Relaxed structures: BaAu2AlSn

In BaAu2AlSn, a fraction x of the Ba atoms was replaced by Sr. Every composition used one cell of 20 atoms with 4 of these sites, and the atoms and the lattice relaxed.

BaAu2AlSn (P4/nmm), relaxed in r2SCAN (VASP) (doubtful: the k-mesh, or the interpolation on it, may be too coarse):
{"group": "P4/nmm", "origin": 2, "cell": {"a": 4.712, "c": 11.0}, "sites": [["Al", "2c", 0.25, 0.25, 0.106], ["Au", "2a", 0.25, 0.75, 0], ["Au", "2c", 0.25, 0.25, 0.3403], ["Ba", "2c", 0.25, 0.25, 0.7582], ["Sn", "2b", 0.25, 0.75, 0.5]]}

BaAu2AlSn (P4/nmm), relaxed in PBEsol (VASP) (doubtful: the k-mesh, or the interpolation on it, may be too coarse):
{"group": "P4/nmm", "origin": 2, "cell": {"a": 4.668, "c": 10.877}, "sites": [["Al", "2c", 0.25, 0.25, 0.892], ["Au", "2a", 0.25, 0.75, 0], ["Au", "2c", 0.25, 0.25, 0.6566], ["Ba", "2c", 0.25, 0.25, 0.2417], ["Sn", "2b", 0.25, 0.75, 0.5]]}

BaAu2AlSn (P4/nmm), relaxed in SOGGA11 (VASP) (doubtful: the k-mesh, or the interpolation on it, may be too coarse):
{"group": "P4/nmm", "origin": 2, "cell": {"a": 4.745, "c": 11.032}, "sites": [["Al", "2c", 0.25, 0.25, 0.1084], ["Au", "2a", 0.25, 0.75, 0], ["Au", "2c", 0.25, 0.25, 0.3474], ["Ba", "2c", 0.25, 0.25, 0.7585], ["Sn", "2b", 0.25, 0.75, 0.5]]}

Ba3SrAu8Al4Sn4 (I4mm), relaxed in PBEsol (VASP) (doubtful: the k-mesh, or the interpolation on it, may be too coarse):
{"group": "I4mm", "cell": {"a": 6.552, "c": 21.831}, "sites": [["Al", "2a", 0, 0, 0.1984], ["Al", "2a", 0, 0, 0.6944], ["Al", "4b", 0, 0.5, 0.3049], ["Au", "2a", 0, 0, 0.0809], ["Au", "2a", 0, 0, 0.5773], ["Au", "4b", 0, 0.5, 0.4209], ["Au", "8c", 0.2464, 0.2464, 0.7511], ["Ba", "2a", 0, 0, 0.3704], ["Ba", "4b", 0, 0.5, 0.129], ["Sn", "8c", 0.2475, 0.2475, 0.9989], ["Sr", "2a", 0, 0, 0.869]]}

Ba3SrAu8Al4Sn4 (I4mm), relaxed in SOGGA11 (VASP) (doubtful: the k-mesh, or the interpolation on it, may be too coarse):
{"group": "I4mm", "cell": {"a": 6.667, "c": 22.109}, "sites": [["Al", "2a", 0, 0, 0.1977], ["Al", "2a", 0, 0, 0.6948], ["Al", "4b", 0, 0.5, 0.305], ["Au", "2a", 0, 0, 0.0783], ["Au", "2a", 0, 0, 0.5759], ["Au", "4b", 0, 0.5, 0.4229], ["Au", "8c", 0.2469, 0.2469, 0.7509], ["Ba", "2a", 0, 0, 0.3702], ["Ba", "4b", 0, 0.5, 0.1291], ["Sn", "8c", 0.2485, 0.2485, 0.9991], ["Sr", "2a", 0, 0, 0.8693]]}

BaSrAu4Al2Sn2 (Imma), relaxed in PBEsol (VASP) (doubtful: the k-mesh, or the interpolation on it, may be too coarse):
{"group": "Imma", "cell": {"a": 6.506, "b": 6.516, "c": 21.852}, "sites": [["Al", "4e", 0, 0.25, 0.0565], ["Al", "4e", 0, 0.25, 0.5525], ["Au", "4e", 0, 0.25, 0.172], ["Au", "4e", 0, 0.25, 0.6686], ["Au", "8f", 0.2433, 0, 0], ["Ba", "4e", 0, 0.25, 0.3794], ["Sn", "8g", 0.25, 0.0048, 0.75], ["Sr", "4e", 0, 0.25, 0.8809]]}

BaSrAu4Al2Sn2 (Imma), relaxed in SOGGA11 (VASP) (doubtful: the k-mesh, or the interpolation on it, may be too coarse):
{"group": "Imma", "cell": {"a": 6.629, "b": 6.631, "c": 22.112}, "sites": [["Al", "4e", 0, 0.25, 0.0562], ["Al", "4e", 0, 0.25, 0.5532], ["Au", "4e", 0, 0.25, 0.1735], ["Au", "4e", 0, 0.25, 0.6711], ["Au", "8f", 0.2442, 0, 0], ["Ba", "4e", 0, 0.25, 0.3796], ["Sn", "8g", 0.25, 0.003, 0.75], ["Sr", "4e", 0, 0.25, 0.8806]]}

BaSr3Au8Al4Sn4 (I4mm), relaxed in PBEsol (VASP) (doubtful: the k-mesh, or the interpolation on it, may be too coarse):
{"group": "I4mm", "cell": {"a": 6.476, "c": 21.836}, "sites": [["Al", "2a", 0, 0, 0.3074], ["Al", "2a", 0, 0, 0.8034], ["Al", "4b", 0, 0.5, 0.196], ["Au", "2a", 0, 0, 0.4216], ["Au", "2a", 0, 0, 0.9182], ["Au", "4b", 0, 0.5, 0.0802], ["Au", "8c", 0.2466, 0.2466, 0.251], ["Ba", "2a", 0, 0, 0.6291], ["Sn", "8c", 0.2477, 0.2477, 0.9989], ["Sr", "2a", 0, 0, 0.1306], ["Sr", "4b", 0, 0.5, 0.3688]]}

BaSr3Au8Al4Sn4 (I4mm), relaxed in SOGGA11 (VASP) (doubtful: the k-mesh, or the interpolation on it, may be too coarse):
{"group": "I4mm", "cell": {"a": 6.599, "c": 22.094}, "sites": [["Al", "2a", 0, 0, 0.3071], ["Al", "2a", 0, 0, 0.804], ["Al", "4b", 0, 0.5, 0.1958], ["Au", "2a", 0, 0, 0.423], ["Au", "2a", 0, 0, 0.9206], ["Au", "4b", 0, 0.5, 0.0783], ["Au", "8c", 0.2471, 0.2471, 0.2509], ["Ba", "2a", 0, 0, 0.6293], ["Sn", "8c", 0.2486, 0.2486, 0.999], ["Sr", "2a", 0, 0, 0.1304], ["Sr", "4b", 0, 0.5, 0.3689]]}

SrAu2AlSn (P4/nmm), relaxed in r2SCAN (VASP) (doubtful: two programs disagree under PBEsol):
{"group": "P4/nmm", "origin": 2, "cell": {"a": 4.585, "c": 10.996}, "sites": [["Al", "2c", 0.25, 0.25, 0.1086], ["Au", "2a", 0.25, 0.75, 0], ["Au", "2c", 0.25, 0.25, 0.3363], ["Sn", "2b", 0.25, 0.75, 0.5], ["Sr", "2c", 0.25, 0.25, 0.7616]]}

SrAu2AlSn (P4/nmm), relaxed in PBEsol (VASP) (doubtful: two programs disagree under PBEsol):
{"group": "P4/nmm", "origin": 2, "cell": {"a": 4.555, "c": 10.905}, "sites": [["Al", "2c", 0.25, 0.25, 0.1098], ["Au", "2a", 0.25, 0.75, 0], ["Au", "2c", 0.25, 0.25, 0.3388], ["Sn", "2b", 0.25, 0.75, 0.5], ["Sr", "2c", 0.25, 0.25, 0.7619]]}

SrAu2AlSn (P4/nmm), relaxed in SOGGA11 (VASP) (doubtful: the k-mesh, or the interpolation on it, may be too coarse):
{"group": "P4/nmm", "origin": 2, "cell": {"a": 4.646, "c": 11.033}, "sites": [["Al", "2c", 0.25, 0.25, 0.89], ["Au", "2a", 0.25, 0.75, 0], ["Au", "2c", 0.25, 0.25, 0.6575], ["Sn", "2b", 0.25, 0.75, 0.5], ["Sr", "2c", 0.25, 0.25, 0.2383]]}
